Computed properties of Mo2Ru3Ag3 (Amm2)

The starting structure is that of WRu3 (P6_3/mmc), with half of the Ru replaced by Ag and W replaced by Mo in one ordered arrangement.

Structure relaxed by PBEsol in the program VASP. Relaxed separately: the machine-learned potential MACE-MPA-0.

Computing times, on virtual CPUs of a shared server
Method | k-points | One run
PBEsol (VASP) | 9×8×8 | 4.1 min on 2 CPUs
MACE-MPA-0 | n/a | under 1 s on 1 CPU
One run is the wall time to compute the 8-atom cell from scratch, at fixed geometry with those k-points, plus any analysis of its bands, orbitals and charges, which differs between methods.

The density of states is a broadened average over interpolated bands, and can be 20% or more from the value at the Fermi level itself. The k-mesh alone can make changes of about 3% in the density of states, so its trend here is hardly resolved.

The crystal is orthorhombic, Amm2 (No. 38), with a = 4.443 Å, b = 5.541 Å, c = 9.729 Å. Its sites are Mo 2a (0, 0, 0.337), 2b (1/2, 0, 0.695); Ru 4e (1/2, 0.245, 0.407), 2a (0, 0, 0.832); Ag 2b (1/2, 0, 0.159), 4d (0, 0.252, 0.082).

At 0 K, MACE-MPA-0 finds no imaginary vibration in a supercell of 64 atoms. In PBEsol it is unstable against its elements.

Property | Method and value
Formation energy (eV/atom) | PBEsol gives 0.377, MACE-MPA-0 gives 0.414
Volume per atom (Å³) | PBEsol gives 14.97, MACE-MPA-0 gives 15.68
Bulk modulus (GPa) | MACE-MPA-0 gives 153
Density of states at E_F (states/eV per atom) | PBEsol gives 0.67

It has no band gap in PBEsol, and the states at the Fermi level are mainly Ru d and Mo d.